Monoclinic Hg6TeS2Se3 from first principles

Hg6TeS2Se3 was modelled from Zn2SSe (P-4m2) by replacing 33.3% of the S by Te in an ordered pattern, then replacing Zn by Hg.

Method
The geometry is from PBEsol (VASP, 450 eV cutoff) under symmetry constraints. Single-point runs followed with mBJ (VASP). Values from the machine-learned potential PET-OMAD-S follow a separate relaxation.

Computing times, on virtual CPUs of a shared server
Method | k-points | One run
PBEsol (VASP) | 5×5×4 | 4.8 min on 2 CPUs
mBJ (VASP) | 5×5×4 | 2.2 min on 6 CPUs
PET-OMAD-S | n/a | under 1 s on 1 CPU
One run is the wall time to compute the 12-atom cell from scratch, at fixed geometry with those k-points, plus any analysis of its bands, orbitals and charges, which differs between methods.

Spin-orbit coupling is left out of the properties listed below, though the crystal holds Hg and Te. The formation energy's elemental references include the S8 molecule.

Structure
The crystal is monoclinic (C2). Its primitive cell in POSCAR format:
Hg6TeS2Se3
1.0
4.3296 -4.3296 0
-4.3307 -0.0011 -6.1165
4.3235 4.3235 -6.1106
Te S Hg Se
1 2 6 3
Direct
0.838 0.6667 0.3333
0.1599 0.3256 0.6761
0.5009 0.0077 0.9906
0.906 0.3263 0.9148
0.2821 0.015 0.2396
0.5568 0.6503 0.5946
0.5731 0.683 0.0721
0.9337 0.3183 0.427
0.2463 0.007 0.7518
0.8324 0.6667 0.8333
0.1694 0.3347 0.1608
0.5014 0.9987 0.5059

Properties
Method | Band gap (eV) | Formation energy (eV/atom) | Volume per atom (Å³) | Bulk modulus (GPa)
PBEsol | 0.00 | −0.175 | 28.63 | n/a
mBJ | 0.14 | n/a | n/a | n/a
PET-OMAD-S | n/a | −0.178 | 28.47 | 50

It has no band gap in PBEsol.

Stability
At 0 K, PET-OMAD-S finds no imaginary vibration in a supercell of 24 atoms.